Relaxed structures: HfNbS4

In HfNbS4, one Nb atom in 4 was replaced by V, Sb or Ta. All runs used one cell of 24 atoms, in which the atoms and the lattice relaxed.

V substituting for Nb in HfNbS4 (P-3m1), 1 in 4, spin-polarized, relaxed in PBE+D3(BJ):
{"group": "P-3m1", "cell": {"a": 6.944, "c": 11.411}, "sites": [["Hf", "1b", 0, 0, 0.5], ["Hf", "3f", 0, 0.5, 0.5], ["Nb", "3e", 0, 0.5, 0], ["S", "2d", "1/3", "2/3", 0.1303], ["S", "2d", "1/3", "2/3", 0.6331], ["S", "6i", 0.1637, 0.3275, 0.874], ["S", "6i", 0.1667, 0.3333, 0.3672], ["V", "1a", 0, 0, 0]]}

Sb substituting for Nb in HfNbS4 (P-3m1), 1 in 4, relaxed in PBE+D3(BJ):
{"group": "P-3m1", "cell": {"a": 7.12, "c": 11.385}, "sites": [["Hf", "1b", 0, 0, 0.5], ["Hf", "3f", 0, 0.5, 0.5], ["Nb", "3e", 0, 0.5, 0], ["S", "2d", "1/3", "2/3", 0.1267], ["S", "2d", "1/3", "2/3", 0.6301], ["S", "6i", 0.1667, 0.3335, 0.3702], ["S", "6i", 0.1753, 0.3507, 0.8717], ["Sb", "1a", 0, 0, 0]]}
